Relaxed structures: NaLiHg

One point defect at a time was put into NaLiHg: Hg vacancy; Li-on-Hg antisite. The perfect cell has 36 atoms. Its lattice was held, and the atoms relaxed.

NaLiHg (P-6m2), relaxed in PBE (VASP):
{"group": "P-6m2", "cell": {"a": 4.916, "c": 3.462}, "sites": [["Hg", "1f", "2/3", "1/3", 0.5], ["Li", "1d", "1/3", "2/3", 0.5], ["Na", "1a", 0, 0, 0]]}

A neutral Hg vacancy in NaLiHg (P-6m2), 36-atom cell, relaxed in PBE (VASP):
{"group": "P-6m2", "cell": {"a": 9.832, "c": 10.386}, "sites": [["Hg", "2g", 0, 0, 0.3318], ["Hg", "3j", 0.0006, 0.5003, 0], ["Hg", "6n", 0.5002, 0.0003, 0.3309], ["Li", "1c", "1/3", "2/3", 0], ["Li", "2h", "1/3", "2/3", 0.3332], ["Li", "3j", 0.3341, 0.167, 0], ["Li", "6n", 0.3343, 0.1671, 0.3356], ["Na", "1f", "2/3", "1/3", 0.5], ["Na", "2i", "2/3", "1/3", 0.1667], ["Na", "3k", 0.1672, 0.3344, 0.5], ["Na", "6n", 0.1664, 0.3328, 0.1682]]}

A neutral Li-on-Hg antisite in NaLiHg (P-6m2), 36-atom cell, relaxed in PBE (VASP):
{"group": "P-6m2", "cell": {"a": 9.832, "c": 10.386}, "sites": [["Hg", "2g", 0, 0, 0.2639], ["Hg", "3j", 0.5008, 0.0016, 0], ["Hg", "6n", 0.0005, 0.5002, 0.3486], ["Li", "1a", 0, 0, 0], ["Li", "1c", "1/3", "2/3", 0], ["Li", "2h", "1/3", "2/3", 0.3571], ["Li", "3j", 0.3377, 0.1689, 0], ["Li", "6n", 0.3324, 0.1662, 0.3152], ["Na", "1f", "2/3", "1/3", 0.5], ["Na", "2i", "2/3", "1/3", 0.1675], ["Na", "3k", 0.1444, 0.2887, 0.5], ["Na", "6n", 0.1778, 0.3556, 0.1692]]}
